Relaxed structures: In4As2PSb

Biaxial strain was applied to In4As2PSb in the (001) plane. Positive strain is tensile. The atoms and the rest of the lattice relaxed, so that the only stress is the imposed one.

In4As2PSb (I-4), relaxed in PBEsol+D3 (GPAW):
{"group": "I-4", "cell": {"a": 6.091, "c": 12.168}, "sites": [["As", "2a", 0, 0, 0], ["As", "2d", 0, 0.5, 0.75], ["In", "8g", 0.2332, 0.2451, 0.1313], ["P", "2c", 0, 0.5, 0.25], ["Sb", "2b", 0, 0, 0.5]]}

In4As2PSb (I-4), relaxed in SG4 (VASP):
{"group": "I-4", "cell": {"a": 6.137, "c": 12.26}, "sites": [["As", "2a", 0, 0, 0], ["As", "2d", 0, 0.5, 0.75], ["In", "8g", 0.2329, 0.245, 0.1314], ["P", "2c", 0, 0.5, 0.25], ["Sb", "2b", 0, 0, 0.5]]}

In4As2PSb (I-4), relaxed in r2SCAN+D4 (our DFT code):
{"group": "I-4", "cell": {"a": 6.149, "c": 12.283}, "sites": [["As", "2a", 0, 0, 0], ["As", "2d", 0, 0.5, 0.75], ["In", "8g", 0.2335, 0.2446, 0.1311], ["P", "2c", 0, 0.5, 0.25], ["Sb", "2b", 0, 0, 0.5]]}

In4As2PSb (I-4), relaxed in sX-LDA (VASP):
{"group": "I-4", "cell": {"a": 6.098, "c": 12.204}, "sites": [["As", "2a", 0, 0, 0], ["As", "2d", 0, 0.5, 0.75], ["In", "8g", 0.2346, 0.244, 0.1307], ["P", "2c", 0, 0.5, 0.25], ["Sb", "2b", 0, 0, 0.5]]}

In4As2PSb (I-4), -1% biaxial strain in the (001) plane, relaxed in r2SCAN (our DFT code):
{"group": "I-4", "cell": {"a": 6.109, "c": 12.458}, "sites": [["As", "2a", 0, 0, 0], ["As", "2d", 0, 0.5, 0.75], ["In", "8g", 0.2334, 0.2446, 0.1311], ["P", "2c", 0, 0.5, 0.25], ["Sb", "2b", 0, 0, 0.5]]}

In4As2PSb (I-4), -1% biaxial strain in the (001) plane, relaxed in PBEsol (our DFT code):
{"group": "I-4", "cell": {"a": 6.081, "c": 12.411}, "sites": [["As", "2a", 0, 0, 0], ["As", "2d", 0, 0.5, 0.75], ["In", "8g", 0.2331, 0.2449, 0.1312], ["P", "2c", 0, 0.5, 0.25], ["Sb", "2b", 0, 0, 0.5]]}

In4As2PSb (I-4), -1% biaxial strain in the (001) plane, relaxed in r2SCAN+D4 (our DFT code):
{"group": "I-4", "cell": {"a": 6.087, "c": 12.417}, "sites": [["As", "2a", 0, 0, 0], ["As", "2d", 0, 0.5, 0.75], ["In", "8g", 0.2334, 0.2446, 0.1311], ["P", "2c", 0, 0.5, 0.25], ["Sb", "2b", 0, 0, 0.5]]}

In4As2PSb (I-4), -1% biaxial strain in the (001) plane, relaxed in HSE06 (VASP):
{"group": "I-4", "cell": {"a": 6.1, "c": 12.445}, "sites": [["As", "2a", 0, 0, 0], ["As", "2d", 0, 0.5, 0.75], ["In", "8g", 0.2336, 0.2449, 0.131], ["P", "2c", 0, 0.5, 0.25], ["Sb", "2b", 0, 0, 0.5]]}

In4As2PSb (I-4), -1% biaxial strain in the (001) plane, relaxed in sX-LDA (VASP):
{"group": "I-4", "cell": {"a": 6.037, "c": 12.336}, "sites": [["As", "2a", 0, 0, 0], ["As", "2d", 0, 0.5, 0.75], ["In", "8g", 0.2345, 0.244, 0.1306], ["P", "2c", 0, 0.5, 0.25], ["Sb", "2b", 0, 0, 0.5]]}

In4As2PSb (I-4), +1% biaxial strain in the (001) plane, relaxed in r2SCAN (our DFT code):
{"group": "I-4", "cell": {"a": 6.232, "c": 12.192}, "sites": [["As", "2a", 0, 0, 0], ["As", "2d", 0, 0.5, 0.75], ["In", "8g", 0.2336, 0.2447, 0.1311], ["P", "2c", 0, 0.5, 0.25], ["Sb", "2b", 0, 0, 0.5]]}

In4As2PSb (I-4), +1% biaxial strain in the (001) plane, relaxed in PBEsol (our DFT code):
{"group": "I-4", "cell": {"a": 6.204, "c": 12.132}, "sites": [["As", "2a", 0, 0, 0], ["As", "2d", 0, 0.5, 0.75], ["In", "8g", 0.2333, 0.245, 0.1313], ["P", "2c", 0, 0.5, 0.25], ["Sb", "2b", 0, 0, 0.5]]}

In4As2PSb (I-4), +1% biaxial strain in the (001) plane, relaxed in r2SCAN+D4 (our DFT code):
{"group": "I-4", "cell": {"a": 6.21, "c": 12.146}, "sites": [["As", "2a", 0, 0, 0], ["As", "2d", 0, 0.5, 0.75], ["In", "8g", 0.2336, 0.2447, 0.1312], ["P", "2c", 0, 0.5, 0.25], ["Sb", "2b", 0, 0, 0.5]]}

In4As2PSb (I-4), +1% biaxial strain in the (001) plane, relaxed in HSE06 (VASP):
{"group": "I-4", "cell": {"a": 6.223, "c": 12.187}, "sites": [["As", "2a", 0, 0, 0], ["As", "2d", 0, 0.5, 0.75], ["In", "8g", 0.2337, 0.245, 0.1311], ["P", "2c", 0, 0.5, 0.25], ["Sb", "2b", 0, 0, 0.5]]}

In4As2PSb (I-4), +1% biaxial strain in the (001) plane, relaxed in sX-LDA (VASP):
{"group": "I-4", "cell": {"a": 6.159, "c": 12.067}, "sites": [["As", "2a", 0, 0, 0], ["As", "2d", 0, 0.5, 0.75], ["In", "8g", 0.2347, 0.2441, 0.1307], ["P", "2c", 0, 0.5, 0.25], ["Sb", "2b", 0, 0, 0.5]]}

In4As2PSb (I-4), +2% biaxial strain in the (001) plane, relaxed in r2SCAN (our DFT code):
{"group": "I-4", "cell": {"a": 6.294, "c": 12.057}, "sites": [["As", "2a", 0, 0, 0], ["As", "2d", 0, 0.5, 0.75], ["In", "8g", 0.2337, 0.2448, 0.1312], ["P", "2c", 0, 0.5, 0.25], ["Sb", "2b", 0, 0, 0.5]]}

In4As2PSb (I-4), +2% biaxial strain in the (001) plane, relaxed in PBEsol (our DFT code):
{"group": "I-4", "cell": {"a": 6.265, "c": 11.992}, "sites": [["As", "2a", 0, 0, 0], ["As", "2d", 0, 0.5, 0.75], ["In", "8g", 0.2334, 0.245, 0.1313], ["P", "2c", 0, 0.5, 0.25], ["Sb", "2b", 0, 0, 0.5]]}

In4As2PSb (I-4), +2% biaxial strain in the (001) plane, relaxed in PBEsol+D3 (GPAW):
{"group": "I-4", "cell": {"a": 6.213, "c": 11.87}, "sites": [["As", "2a", 0, 0, 0], ["As", "2d", 0, 0.5, 0.75], ["In", "8g", 0.2335, 0.2452, 0.1314], ["P", "2c", 0, 0.5, 0.25], ["Sb", "2b", 0, 0, 0.5]]}

In4As2PSb (I-4), +2% biaxial strain in the (001) plane, relaxed in SG4 (VASP):
{"group": "I-4", "cell": {"a": 6.26, "c": 11.969}, "sites": [["As", "2a", 0, 0, 0], ["As", "2d", 0, 0.5, 0.75], ["In", "8g", 0.2331, 0.2451, 0.1315], ["P", "2c", 0, 0.5, 0.25], ["Sb", "2b", 0, 0, 0.5]]}

In4As2PSb (I-4), +2% biaxial strain in the (001) plane, relaxed in r2SCAN+D4 (our DFT code):
{"group": "I-4", "cell": {"a": 6.272, "c": 12.008}, "sites": [["As", "2a", 0, 0, 0], ["As", "2d", 0, 0.5, 0.75], ["In", "8g", 0.2337, 0.2447, 0.1312], ["P", "2c", 0, 0.5, 0.25], ["Sb", "2b", 0, 0, 0.5]]}

In4As2PSb (I-4), +2% biaxial strain in the (001) plane, relaxed in HSE06 (VASP):
{"group": "I-4", "cell": {"a": 6.285, "c": 12.042}, "sites": [["As", "2a", 0, 0, 0], ["As", "2d", 0, 0.5, 0.75], ["In", "8g", 0.2339, 0.245, 0.1311], ["P", "2c", 0, 0.5, 0.25], ["Sb", "2b", 0, 0, 0.5]]}

In4As2PSb (I-4), +2% biaxial strain in the (001) plane, relaxed in sX-LDA (VASP):
{"group": "I-4", "cell": {"a": 6.22, "c": 11.93}, "sites": [["As", "2a", 0, 0, 0], ["As", "2d", 0, 0.5, 0.75], ["In", "8g", 0.2348, 0.2441, 0.1308], ["P", "2c", 0, 0.5, 0.25], ["Sb", "2b", 0, 0, 0.5]]}

In4As2PSb (I-4), +2% biaxial strain in the (001) plane, other dimensions held, relaxed in r2SCAN (our DFT code):
{"group": "I-4", "cell": {"a": 6.294, "c": 12.326}, "sites": [["As", "2a", 0, 0, 0], ["As", "2d", 0, 0.5, 0.75], ["In", "8g", 0.2337, 0.2449, 0.131], ["P", "2c", 0, 0.5, 0.25], ["Sb", "2b", 0, 0, 0.5]]}

In4As2PSb (I-4), +2% biaxial strain in the (001) plane, other dimensions held, relaxed in PBEsol (our DFT code):
{"group": "I-4", "cell": {"a": 6.265, "c": 12.275}, "sites": [["As", "2a", 0, 0, 0], ["As", "2d", 0, 0.5, 0.75], ["In", "8g", 0.2335, 0.2451, 0.1312], ["P", "2c", 0, 0.5, 0.25], ["Sb", "2b", 0, 0, 0.5]]}

In4As2PSb (I-4), +2% biaxial strain in the (001) plane, other dimensions held, relaxed in r2SCAN+D4 (our DFT code):
{"group": "I-4", "cell": {"a": 6.272, "c": 12.283}, "sites": [["As", "2a", 0, 0, 0], ["As", "2d", 0, 0.5, 0.75], ["In", "8g", 0.2337, 0.2448, 0.1311], ["P", "2c", 0, 0.5, 0.25], ["Sb", "2b", 0, 0, 0.5]]}

In4As2PSb (I-4), +2% biaxial strain in the (001) plane, other dimensions held, relaxed in HSE06 (VASP):
{"group": "I-4", "cell": {"a": 6.285, "c": 12.316}, "sites": [["As", "2a", 0, 0, 0], ["As", "2d", 0, 0.5, 0.75], ["In", "8g", 0.234, 0.2452, 0.1308], ["P", "2c", 0, 0.5, 0.25], ["Sb", "2b", 0, 0, 0.5]]}

In4As2PSb (I-4), +2% biaxial strain in the (001) plane, other dimensions held, relaxed in sX-LDA (VASP):
{"group": "I-4", "cell": {"a": 6.22, "c": 12.204}, "sites": [["As", "2a", 0, 0, 0], ["As", "2d", 0, 0.5, 0.75], ["In", "8g", 0.2348, 0.2442, 0.1306], ["P", "2c", 0, 0.5, 0.25], ["Sb", "2b", 0, 0, 0.5]]}
